Relaxed structures: NiRhF6

Films of NiRhF6 with (11-20) faces were cut to different thicknesses. Each has the bulk's composition, and bare surfaces. The in-plane lattice was held at the bulk's, and all atoms relaxed.

NiRhF6 (P312), spin-polarized, relaxed in PBEsol:
{"group": "P312", "cell": {"a": 4.77, "c": 4.511}, "sites": [["F", "6l", 0.0039, 0.337, 0.2498], ["Ni", "1a", 0, 0, 0], ["Rh", "1d", "1/3", "2/3", 0.5]]}

The (11-20) surface of NiRhF6 (P312), 9.5 Å film, spin-polarized, relaxed in PBEsol:
32
Lattice="4.5112 0 0 0 8.2616 0 0 0 21.7815" pbc="T T F"
F 4.327 4.844 5.788
F 1.259 0.097 6.462
F 1.144 2.77 6.54
Rh 2.239 1.394 7.328
Ni 4.474 4.166 7.383
F 3.462 0.078 8.037
F 3.347 2.809 8.096
F 3.332 5.566 8.124
F 1.151 1.391 8.899
F 1.143 4.193 8.888
F 1.117 6.902 8.893
Ni 4.507 0.017 9.691
Rh 2.242 5.556 9.72
F 3.39 1.418 10.472
F 3.397 4.196 10.492
F 3.362 6.926 10.508
F 1.114 0.065 11.29
F 1.15 2.795 11.273
F 1.121 5.549 11.309
Rh 2.269 1.425 12.061
Ni 0.004 4.147 12.09
F 3.368 0.062 12.893
F 3.394 2.771 12.888
F 3.361 5.522 12.882
F 1.179 1.435 13.658
F 1.049 4.209 13.745
F 1.164 6.94 13.685
Ni 0.037 0.035 14.399
Rh 2.272 5.525 14.453
F 3.368 6.901 15.241
F 3.252 4.228 15.32
F 0.184 0.713 15.994
